Relaxed structures: In2GaAlO6

A uniaxial stress strained In2GaAlO6 along [0001]. Positive strain is tensile. The atoms and the rest of the lattice relaxed, so that the only stress is the imposed one.

In2GaAlO6 (P-6m2), +1% uniaxial strain along [0001], relaxed in PBE (Quantum ESPRESSO):
{"group": "P-6m2", "cell": {"a": 3.315, "c": 12.226}, "sites": [["Al", "1f", "2/3", "1/3", 0.5], ["Ga", "1c", "1/3", "2/3", 0], ["In", "2g", 0, 0, 0.2545], ["O", "1a", 0, 0, 0], ["O", "1b", 0, 0, 0.5], ["O", "2h", "1/3", "2/3", 0.165], ["O", "2i", "2/3", "1/3", 0.3442]]}

In2GaAlO6 (P-6m2), +2% uniaxial strain along [0001], relaxed in PBE (Quantum ESPRESSO):
{"group": "P-6m2", "cell": {"a": 3.306, "c": 12.347}, "sites": [["Al", "1f", "2/3", "1/3", 0.5], ["Ga", "1c", "1/3", "2/3", 0], ["In", "2g", 0, 0, 0.2546], ["O", "1a", 0, 0, 0], ["O", "1b", 0, 0, 0.5], ["O", "2h", "1/3", "2/3", 0.1647], ["O", "2i", "2/3", "1/3", 0.3445]]}

In2GaAlO6 (P-6m2), +3% uniaxial strain along [0001], relaxed in PBE (Quantum ESPRESSO):
{"group": "P-6m2", "cell": {"a": 3.297, "c": 12.468}, "sites": [["Al", "1f", "2/3", "1/3", 0.5], ["Ga", "1c", "1/3", "2/3", 0], ["In", "2g", 0, 0, 0.2546], ["O", "1a", 0, 0, 0], ["O", "1b", 0, 0, 0.5], ["O", "2h", "1/3", "2/3", 0.1645], ["O", "2i", "2/3", "1/3", 0.3449]]}

In2GaAlO6 (P-6m2), +3% uniaxial strain along [0001], other dimensions held, relaxed in PBE (Quantum ESPRESSO):
{"group": "P-6m2", "cell": {"a": 3.326, "c": 12.468}, "sites": [["Al", "1f", "2/3", "1/3", 0.5], ["Ga", "1c", "1/3", "2/3", 0], ["In", "2g", 0, 0, 0.2547], ["O", "1a", 0, 0, 0], ["O", "1b", 0, 0, 0.5], ["O", "2h", "1/3", "2/3", 0.1649], ["O", "2i", "2/3", "1/3", 0.3446]]}
